Relaxed structures: CuPdBiSe3

Films of CuPdBiSe3 with (001) faces were cut to different thicknesses. Each has the bulk's composition, and bare surfaces. The in-plane lattice was held at the bulk's, and all atoms relaxed.

CuPdBiSe3 (P212121), relaxed in r2SCAN+D3(BJ)-ATM:
{"group": "P2_12_12_1", "cell": {"a": 5.047, "b": 8.013, "c": 13.433}, "sites": [["Bi", "4a", 0.0979, 0.1194, 0.1332], ["Cu", "4a", 0.0329, 0.1118, 0.4403], ["Pd", "4a", 0.0061, 0.6352, 0.7505], ["Se", "4a", 0.2273, 0.1373, 0.9127], ["Se", "4a", 0.2335, 0.6337, 0.9144], ["Se", "4a", 0.2493, 0.6164, 0.2024]]}

The (001) surface of CuPdBiSe3 (P212121), 6.7 Å film, relaxed in HSE06:
12
Lattice="5.2097 0 0 0 8.0407 0 0 0 18.1711" pbc="T T F"
Se 0.881 2.768 6.761
Se 0.881 6.947 6.761
Cu 1.847 4.857 7.188
Bi 2.677 0.837 7.354
Se 3.901 4.857 8.492
Pd 0 2.847 9.086
Pd 0 6.868 9.086
Se 1.309 0.837 9.679
Bi 2.533 4.857 10.817
Cu 3.363 0.837 10.983
Se 4.329 2.927 11.41
Se 4.329 6.788 11.41

The (001) surface of CuPdBiSe3 (P212121), 6.7 Å film, relaxed in PBEsol:
12
Lattice="4.9801 0 0 0 7.9484 0 0 0 18.1711" pbc="T T F"
Se 1.007 2.636 6.821
Se 1.007 6.967 6.821
Cu 1.603 4.802 7.233
Bi 2.989 0.827 7.677
Se 3.716 4.802 8.344
Pd 0 2.815 9.086
Pd 0 6.789 9.086
Se 1.264 0.827 9.828
Bi 1.992 4.802 10.494
Cu 3.377 0.827 10.938
Se 3.973 2.993 11.35
Se 3.973 6.611 11.35

The (001) surface of CuPdBiSe3 (P212121), 6.7 Å film, relaxed in r2SCAN:
12
Lattice="5.1203 0 0 0 8.0549 0 0 0 18.1711" pbc="T T F"
Se 0.992 2.739 6.784
Se 0.992 6.993 6.784
Cu 1.78 4.866 7.171
Bi 2.858 0.839 7.526
Se 3.827 4.866 8.415
Pd 0 2.852 9.086
Pd 0 6.88 9.086
Se 1.294 0.839 9.756
Bi 2.263 4.866 10.645
Cu 3.34 0.839 11
Se 4.128 2.966 11.387
Se 4.128 6.766 11.387

The (001) surface of CuPdBiSe3 (P212121), 6.7 Å film, relaxed in r2SCAN+D3(BJ)-ATM:
12
Lattice="5.0458 0 0 0 8.009 0 0 0 18.1711" pbc="T T F"
Se 0.951 2.712 6.768
Se 0.951 6.964 6.768
Cu 1.718 4.838 7.165
Bi 2.847 0.834 7.497
Se 3.739 4.838 8.429
Pd 0 2.836 9.086
Pd 0 6.84 9.086
Se 1.307 0.834 9.742
Bi 2.199 4.838 10.674
Cu 3.328 0.834 11.006
Se 4.095 2.96 11.403
Se 4.095 6.717 11.403

The (001) surface of CuPdBiSe3 (P212121), 13.3 Å film, relaxed in r2SCAN+D3(BJ)-ATM:
24
Lattice="5.0458 0 0 0 8.009 0 0 0 24.8236" pbc="T T F"
Se 1.08 2.825 6.748
Se 1.09 7.087 6.729
Cu 1.83 4.957 7.136
Bi 2.981 0.959 7.523
Se 3.841 4.945 8.371
Pd 0.05 2.926 9.03
Pd 0.086 6.95 9.014
Se 1.349 0.939 9.696
Bi 2.136 4.953 10.65
Se 4.007 6.908 11.232
Se 3.974 2.938 11.259
Cu 2.806 0.895 11.62
Cu 0.284 3.11 13.204
Se 1.451 1.066 13.565
Se 1.484 5.106 13.591
Bi 4.659 7.061 14.174
Se 3.872 3.065 15.128
Pd 2.573 1.079 15.793
Pd 2.609 5.063 15.81
Se 1.318 7.068 16.453
Bi 0.458 3.046 17.301
Cu 4.353 7.057 17.688
Se 3.603 1.18 18.076
Se 3.613 4.927 18.094

The (001) surface of CuPdBiSe3 (P212121), 20.0 Å film, relaxed in HSE06:
36
Lattice="5.2097 0 0 0 8.0407 0 0 0 31.4762" pbc="T T F"
Se 0.932 7.05 6.641
Se 0.92 2.846 6.662
Cu 1.867 4.948 7.045
Bi 2.722 0.933 7.319
Se 3.911 4.939 8.313
Pd 5.157 2.917 8.941
Pd 5.186 6.952 8.922
Se 1.236 0.916 9.565
Bi 2.327 4.946 10.637
Se 4.111 6.929 11.149
Se 4.069 2.918 11.173
Cu 2.795 0.876 11.482
Cu 0.168 3.058 13.213
Se 1.454 1.019 13.51
Se 1.505 5.033 13.57
Bi 4.928 7.022 14.087
Se 3.859 3.022 15.124
Pd 2.581 1.015 15.711
Pd 2.629 5.035 15.765
Se 1.35 7.042 16.353
Bi 0.282 3.002 17.389
Se 3.705 1.012 17.906
Se 3.756 5.039 17.967
Cu 5.042 7.079 18.263
Cu 2.415 4.897 19.994
Se 1.099 2.908 20.327
Se 1.141 6.939 20.303
Bi 2.883 0.925 20.84
Se 3.974 4.937 21.911
Pd 0.053 6.937 22.535
Pd 0.024 2.931 22.555
Se 1.299 0.918 23.163
Bi 2.487 4.953 24.157
Cu 3.343 0.927 24.432
Se 4.277 3.029 24.835
Se 4.289 6.867 24.814

The (001) surface of CuPdBiSe3 (P212121), 20.0 Å film, relaxed in PBEsol:
36
Lattice="4.9801 0 0 0 7.9484 0 0 0 31.4762" pbc="T T F"
Se 1.016 2.681 6.817
Se 1.015 6.994 6.808
Cu 1.607 4.839 7.263
Bi 2.994 0.866 7.667
Se 3.694 4.829 8.367
Pd 4.94 2.822 9.064
Pd 4.963 6.824 9.058
Se 1.243 0.852 9.768
Bi 1.877 4.823 10.605
Se 3.818 6.733 11.242
Se 3.796 2.844 11.253
Cu 2.695 0.788 11.686
Cu 0.173 3.153 13.155
Se 1.302 1.109 13.558
Se 1.332 5.144 13.573
Bi 4.365 7.058 14.217
Se 3.762 3.092 15.09
Pd 2.47 1.112 15.732
Pd 2.511 5.086 15.744
Se 1.219 7.066 16.386
Bi 0.615 3.084 17.259
Se 3.648 1.17 17.903
Se 3.678 5.083 17.919
Cu 4.807 7.128 18.321
Cu 2.285 4.763 19.79
Se 1.162 2.759 20.235
Se 1.184 6.819 20.223
Bi 3.103 0.849 20.871
Se 3.738 4.826 21.708
Pd 0.017 2.85 22.418
Pd 0.04 6.796 22.412
Se 1.286 0.855 23.109
Bi 1.986 4.841 23.809
Cu 3.374 0.865 24.214
Se 3.965 3.02 24.668
Se 3.964 6.655 24.659

The (001) surface of CuPdBiSe3 (P212121), 20.0 Å film, relaxed in r2SCAN:
36
Lattice="5.1203 0 0 0 8.0549 0 0 0 31.4762" pbc="T T F"
Se 1.006 2.823 6.719
Se 1.013 7.075 6.712
Cu 1.79 4.949 7.109
Bi 2.875 0.931 7.488
Se 3.819 4.94 8.332
Pd 5.067 2.909 8.99
Pd 5.104 6.954 8.986
Se 1.242 0.912 9.659
Bi 2.113 4.952 10.612
Se 3.932 2.918 11.216
Se 3.951 6.931 11.198
Cu 2.733 0.88 11.569
Cu 0.149 3.069 13.191
Se 1.364 1.036 13.523
Se 1.394 5.058 13.562
Bi 4.669 7.039 14.157
Se 3.823 3.04 15.104
Pd 2.527 1.039 15.727
Pd 2.593 5.066 15.75
Se 1.297 7.067 16.372
Bi 0.452 3.012 17.319
Se 3.726 1.031 17.914
Se 3.757 5.064 17.953
Cu 4.971 7.096 18.285
Cu 2.388 4.907 19.908
Se 1.169 2.904 20.278
Se 1.188 6.946 20.26
Bi 3.007 0.925 20.864
Se 3.879 4.94 21.818
Pd 0.016 2.927 22.49
Pd 0.054 6.936 22.486
Se 1.301 0.912 23.144
Bi 2.245 4.959 23.989
Cu 3.33 0.921 24.368
Se 4.107 3.048 24.764
Se 4.114 6.85 24.758

The (001) surface of CuPdBiSe3 (P212121), 20.0 Å film, relaxed in r2SCAN+D3(BJ)-ATM:
36
Lattice="5.0458 0 0 0 8.009 0 0 0 31.4762" pbc="T T F"
Se 0.982 2.783 6.71
Se 0.988 7.049 6.704
Cu 1.725 4.917 7.102
Bi 2.881 0.921 7.496
Se 3.738 4.907 8.337
Pd 4.992 2.887 8.994
Pd 5.029 6.909 8.988
Se 1.244 0.901 9.666
Bi 2.036 4.918 10.617
Se 3.874 2.903 11.22
Se 3.904 6.867 11.208
Cu 2.707 0.859 11.583
Cu 0.161 3.071 13.178
Se 1.341 1.032 13.521
Se 1.379 5.061 13.56
Bi 4.549 7.012 14.167
Se 3.79 3.033 15.099
Pd 2.491 1.042 15.724
Pd 2.555 5.047 15.752
Se 1.256 7.038 16.377
Bi 0.497 3.008 17.309
Se 3.667 1.056 17.916
Se 3.705 5.036 17.955
Cu 4.884 7.075 18.298
Cu 2.339 4.864 19.893
Se 1.142 2.863 20.268
Se 1.172 6.907 20.257
Bi 3.01 0.913 20.859
Se 3.802 4.906 21.81
Pd 0.016 2.905 22.488
Pd 0.054 6.891 22.483
Se 1.308 0.902 23.139
Bi 2.164 4.926 23.98
Cu 3.32 0.912 24.374
Se 4.058 3.044 24.772
Se 4.064 6.788 24.766
